Magnetic moments of LuNi3Al9 (R32)

The starting structure is that of ErNi3Al9 (R32), with Er replaced by Lu.

VASP relaxed the atoms and the lattice in PBE, with PBE PAW potentials (Al, Ni_pv, Lu_3), a 520 eV cutoff, Gaussian smearing of 0.1 eV and 5×5×5 k-points along the computed cell's own vectors. The spins are collinear and spin–orbit coupling is left out, so no moment has an orbital part. An atom's moment is the part within a sphere round it, so the atoms' moments needn't add up to the cell's.

Computing times, on virtual CPUs of a shared Intel Xeon server
Method | k-points | Work | Runs | Total CPU time
PBE (VASP) | 5×5×5 | 1 cell of 26 atoms, relaxed | 4 | 4.9 h
A total includes any relaxation, mostly from another method's geometry, and further runs for band edges, spin states, other properties or references, whose cells and meshes can differ.

The PBE formation energy is against the pure elements, each relaxed by the same method, and has no fitted corrections. In a test on known compounds, such values lay typically 0.05 eV per atom from measured enthalpies, and over 0.18 in one case of ten. It doesn't show whether the crystal is stable against other compounds.

The crystal is trigonal (R32). Its 26-atom cell in extended XYZ format, in Å:
26
Lattice="-7.2565 0 0 3.6283 -6.2843 0 3.6283 2.0948 9.1054" pbc="T T T"
Al 2.429 -4.171 6.369
Al -1.231 -2.095 6.369
Al -1.231 -2.094 2.737
Al 0 0 1.421
Al 0 -4.19 7.684
Al 4.391 -3.416 4.553
Al -4.827 -0.019 2.737
Al 3.628 -2.095 7.64
Al 2.102 -2.095 4.553
Al 2.43 -4.171 2.737
Al 0 0 7.699
Al -3.628 -2.095 1.465
Al -2.417 -4.186 0
Al -2.865 -0.773 4.553
Al 1.212 -2.099 0
Al 0 -4.19 1.407
Al -2.423 0 0
Al 2.43 -0.018 6.369
Ni 1.156 -2.095 6.775
Ni 1.156 -2.095 2.33
Ni 4.864 -4.235 6.775
Ni -2.392 0.046 6.775
Ni -2.392 0.046 2.33
Ni -2.392 -4.235 2.33
Lu 0 -4.19 4.545
Lu 0 0 4.56

Spin moments in μB, in the same order of atoms:
PBE: 0.00 0.00 0.00 0.00 0.00 0.00 0.00 0.00 0.00 0.00 0.00 0.00 0.00 0.00 0.00 0.00 0.00 0.00 0.00 0.00 0.00 0.00 0.00 0.00 0.00 0.00

Property | Method and value
Net spin moment of the 26-atom cell | PBE gives 0.00 μB
Formation energy | PBE gives −0.511 eV/atom
Volume | PBE gives 15.97 Å³ per atom

In PBE the state given has no atom with a moment of 0.1 μB or more, and no gap or one of under 0.1 eV. Its spins started with sizes of 1.5 μB on Ni. The crystal was first relaxed from a start with parallel spins, and two other patterns of signs were then tried at that geometry. Both ended with much the same moments as the first. An order that wasn't tried may lie lower. The relaxation kept the symmetry of the atoms and their starting spins. Any distortions of under 0.02 Å were then averaged out.